Relaxed structures: WMoTe4

Sheets with different numbers of (100) layers were taken from layered WMoTe4, stacked as in the bulk. Indices refer to the conventional cell of the ordered crystal (Pmma). On the hexagonal axes of the simpler crystal in which Mo and W aren't told apart, (100) is of the type {0001}. Each sheet stands free in vacuum, and its atoms and in-plane lattice relaxed.

A sheet of WMoTe4 (Pmma), 1 layer, relaxed in rVV10:
6
Lattice="3.5923 0 0 0 6.2243 0 0 0 16.6583" pbc="T T F"
Te 1.796 2.078 6.503
Te 0 5.186 6.5
W 0 1.033 8.329
Mo 1.796 4.155 8.329
Te 1.796 2.078 10.155
Te 0 5.186 10.158

A sheet of WMoTe4 (Pmma), 2 layers, relaxed in rVV10:
12
Lattice="3.5952 0 0 0 6.2287 0 0 0 23.7769" pbc="T T F"
Te 1.798 2.079 6.5
Te 0 5.189 6.496
W 0 1.032 8.325
Mo 1.798 4.158 8.324
Te 1.798 2.079 10.151
Te 0 5.189 10.156
Te 0 1.04 13.621
Te 1.798 4.15 13.626
Mo 1.798 2.071 15.453
W 0 5.197 15.452
Te 0 1.04 17.281
Te 1.798 4.15 17.277

A sheet of WMoTe4 (Pmma), 3 layers, relaxed in rVV10:
18
Lattice="3.5962 0 0 0 6.2304 0 0 0 30.8956" pbc="T T F"
Te 1.798 2.08 6.498
Te 0 5.191 6.494
W 0 1.033 8.322
Mo 1.798 4.16 8.322
Te 1.798 2.08 10.148
Te 0 5.191 10.153
Te 0 1.04 13.618
Te 1.798 4.15 13.623
Mo 1.798 2.07 15.448
W 0 5.198 15.448
Te 0 1.04 17.278
Te 1.798 4.15 17.273
Te 1.798 2.08 20.747
Te 0 5.191 20.743
W 0 1.033 22.573
Mo 1.798 4.16 22.574
Te 1.798 2.08 24.398
Te 0 5.191 24.402
